Relaxed structures: Ni3AuCu2Sn2

Biaxial strain was applied to Ni3AuCu2Sn2 in the (001) plane. Positive strain is tensile. Indices refer to the conventional cell of the ordered crystal (Pm). The atoms and the rest of the lattice relaxed, so that the only stress is the imposed one.

Ni3AuCu2Sn2 (Pm), relaxed in r2SCAN (VASP):
{"group": "Pm", "cell": {"a": 5.369, "b": 4.331, "c": 5.409, "beta": 116.72}, "sites": [["Au", "1b", 0.8512, 0.5, 0.1395], ["Cu", "1a", 0.1472, 0, 0.8602], ["Cu", "1a", 0.6697, 0, 0.8347], ["Ni", "1a", 0.1745, 0, 0.3572], ["Ni", "1b", 0.3431, 0.5, 0.1576], ["Ni", "1b", 0.8347, 0.5, 0.6492], ["Sn", "1a", 0.652, 0, 0.3424], ["Sn", "1b", 0.3275, 0.5, 0.6592]]}

Ni3AuCu2Sn2 (Pm), relaxed in revPBE (SIESTA):
{"group": "Pm", "cell": {"a": 5.473, "b": 4.399, "c": 5.52, "beta": 115.35}, "sites": [["Au", "1b", 0.8627, 0.5, 0.1312], ["Cu", "1a", 0.1392, 0, 0.8688], ["Cu", "1a", 0.6587, 0, 0.833], ["Ni", "1a", 0.1751, 0, 0.3618], ["Ni", "1b", 0.3544, 0.5, 0.1626], ["Ni", "1b", 0.8299, 0.5, 0.6399], ["Sn", "1a", 0.6551, 0, 0.3415], ["Sn", "1b", 0.3249, 0.5, 0.6612]]}

Ni3AuCu2Sn2 (Pm), -2.4% biaxial strain in the (001) plane, relaxed in PBEsol (VASP):
{"group": "Pm", "cell": {"a": 5.234, "b": 4.211, "c": 5.351, "beta": 110.31}, "sites": [["Au", "1b", 0.8765, 0.5, 0.1181], ["Cu", "1a", 0.1333, 0, 0.8826], ["Cu", "1a", 0.639, 0, 0.8263], ["Ni", "1a", 0.1756, 0, 0.3779], ["Ni", "1b", 0.3747, 0.5, 0.1695], ["Ni", "1b", 0.8205, 0.5, 0.6228], ["Sn", "1a", 0.6578, 0, 0.3389], ["Sn", "1b", 0.3225, 0.5, 0.664]]}

Ni3AuCu2Sn2 (Pm), -2.4% biaxial strain in the (001) plane, relaxed in revPBE (SIESTA):
{"group": "Pm", "cell": {"a": 5.366, "b": 4.292, "c": 5.464, "beta": 107.48}, "sites": [["Au", "1b", 0.8875, 0.5, 0.1074], ["Cu", "1a", 0.1288, 0, 0.8894], ["Cu", "1a", 0.6365, 0, 0.8366], ["Ni", "1a", 0.1611, 0, 0.3856], ["Ni", "1b", 0.3828, 0.5, 0.167], ["Ni", "1b", 0.8268, 0.5, 0.6105], ["Sn", "1a", 0.649, 0, 0.3419], ["Sn", "1b", 0.3275, 0.5, 0.6616]]}

Ni3AuCu2Sn2 (Pm), -1.2% biaxial strain in the (001) plane, relaxed in PBEsol (VASP):
{"group": "Pm", "cell": {"a": 5.28, "b": 4.262, "c": 5.39, "beta": 114.86}, "sites": [["Au", "1b", 0.8574, 0.5, 0.1345], ["Cu", "1a", 0.145, 0, 0.8663], ["Cu", "1a", 0.6598, 0, 0.8317], ["Ni", "1a", 0.1744, 0, 0.3605], ["Ni", "1b", 0.3518, 0.5, 0.1606], ["Ni", "1b", 0.8304, 0.5, 0.6439], ["Sn", "1a", 0.6554, 0, 0.3424], ["Sn", "1b", 0.326, 0.5, 0.6602]]}

Ni3AuCu2Sn2 (Pm), -1.2% biaxial strain in the (001) plane, relaxed in revPBE (SIESTA):
{"group": "Pm", "cell": {"a": 5.405, "b": 4.345, "c": 5.478, "beta": 111.29}, "sites": [["Au", "1b", 0.8773, 0.5, 0.1173], ["Cu", "1a", 0.1316, 0, 0.8816], ["Cu", "1a", 0.6436, 0, 0.8336], ["Ni", "1a", 0.1677, 0, 0.3772], ["Ni", "1b", 0.3727, 0.5, 0.1657], ["Ni", "1b", 0.8285, 0.5, 0.6222], ["Sn", "1a", 0.6516, 0, 0.3415], ["Sn", "1b", 0.327, 0.5, 0.6609]]}

Ni3AuCu2Sn2 (Pm), +1.2% biaxial strain in the (001) plane, relaxed in PBEsol (VASP):
{"group": "Pm", "cell": {"a": 5.356, "b": 4.366, "c": 5.419, "beta": 117.95}, "sites": [["Au", "1b", 0.1445, 0.5, 0.8479], ["Cu", "1a", 0.839, 0, 0.678], ["Cu", "1a", 0.8535, 0, 0.1481], ["Ni", "1a", 0.3506, 0, 0.1725], ["Ni", "1b", 0.1576, 0.5, 0.3369], ["Ni", "1b", 0.6539, 0.5, 0.8375], ["Sn", "1a", 0.3407, 0, 0.6498], ["Sn", "1b", 0.6603, 0.5, 0.3293]]}

Ni3AuCu2Sn2 (Pm), +1.2% biaxial strain in the (001) plane, relaxed in revPBE (SIESTA):
{"group": "Pm", "cell": {"a": 5.52, "b": 4.45, "c": 5.537, "beta": 117.17}, "sites": [["Au", "1b", 0.1376, 0.5, 0.8552], ["Cu", "1a", 0.8361, 0, 0.6704], ["Cu", "1a", 0.8616, 0, 0.1432], ["Ni", "1a", 0.355, 0, 0.1739], ["Ni", "1b", 0.1604, 0.5, 0.3442], ["Ni", "1b", 0.6475, 0.5, 0.8343], ["Sn", "1a", 0.3406, 0, 0.6523], ["Sn", "1b", 0.6612, 0.5, 0.3266]]}

Ni3AuCu2Sn2 (Pm), +2.4% biaxial strain in the (001) plane, relaxed in PBEsol (VASP) (doubtful):
{"group": "Pm", "cell": {"a": 5.327, "b": 4.418, "c": 5.483, "beta": 118.74}, "sites": [["Au", "1b", 0.1456, 0.5, 0.8474], ["Cu", "1a", 0.8416, 0, 0.6824], ["Cu", "1a", 0.8505, 0, 0.1464], ["Ni", "1a", 0.3502, 0, 0.1729], ["Ni", "1b", 0.1582, 0.5, 0.335], ["Ni", "1b", 0.6539, 0.5, 0.8385], ["Sn", "1a", 0.3388, 0, 0.6475], ["Sn", "1b", 0.6612, 0.5, 0.3299]]}

Ni3AuCu2Sn2 (Pm), +2.4% biaxial strain in the (001) plane, relaxed in r2SCAN (VASP):
{"group": "Pm", "cell": {"a": 5.355, "b": 4.436, "c": 5.498, "beta": 118.63}, "sites": [["Au", "1b", 0.144, 0.5, 0.8474], ["Cu", "1a", 0.8411, 0, 0.6814], ["Cu", "1a", 0.8521, 0, 0.146], ["Ni", "1a", 0.353, 0, 0.1744], ["Ni", "1b", 0.1579, 0.5, 0.3362], ["Ni", "1b", 0.6521, 0.5, 0.838], ["Sn", "1a", 0.3396, 0, 0.6473], ["Sn", "1b", 0.6602, 0.5, 0.3292]]}

Ni3AuCu2Sn2 (Pm), +2.4% biaxial strain in the (001) plane, relaxed in revPBE (SIESTA):
{"group": "Pm", "cell": {"a": 5.5, "b": 4.503, "c": 5.603, "beta": 118.15}, "sites": [["Au", "1b", 0.1399, 0.5, 0.8535], ["Cu", "1a", 0.8384, 0, 0.6757], ["Cu", "1a", 0.8574, 0, 0.1428], ["Ni", "1a", 0.3528, 0, 0.174], ["Ni", "1b", 0.1609, 0.5, 0.3399], ["Ni", "1b", 0.6492, 0.5, 0.8363], ["Sn", "1a", 0.3387, 0, 0.65], ["Sn", "1b", 0.6626, 0.5, 0.3277]]}

Ni3AuCu2Sn2 (Pm), +2.4% biaxial strain in the (001) plane, other dimensions held, relaxed in PBEsol (VASP):
{"group": "Pm", "cell": {"a": 5.413, "b": 4.418, "c": 5.483, "beta": 117.61}, "sites": [["Au", "1b", 0.1428, 0.5, 0.8486], ["Cu", "1a", 0.8401, 0, 0.6804], ["Cu", "1a", 0.8549, 0, 0.1472], ["Ni", "1a", 0.3519, 0, 0.1727], ["Ni", "1b", 0.1581, 0.5, 0.3376], ["Ni", "1b", 0.6519, 0.5, 0.8364], ["Sn", "1a", 0.3404, 0, 0.6487], ["Sn", "1b", 0.6598, 0.5, 0.3283]]}

Ni3AuCu2Sn2 (Pm), +2.4% biaxial strain in the (001) plane, other dimensions held, relaxed in revPBE (SIESTA):
{"group": "Pm", "cell": {"a": 5.547, "b": 4.503, "c": 5.604, "beta": 115.91}, "sites": [["Au", "1b", 0.1318, 0.5, 0.8612], ["Cu", "1a", 0.8341, 0, 0.666], ["Cu", "1a", 0.8668, 0, 0.1393], ["Ni", "1a", 0.3622, 0, 0.1734], ["Ni", "1b", 0.1658, 0.5, 0.3517], ["Ni", "1b", 0.6385, 0.5, 0.8317], ["Sn", "1a", 0.3384, 0, 0.6506], ["Sn", "1b", 0.6624, 0.5, 0.3262]]}
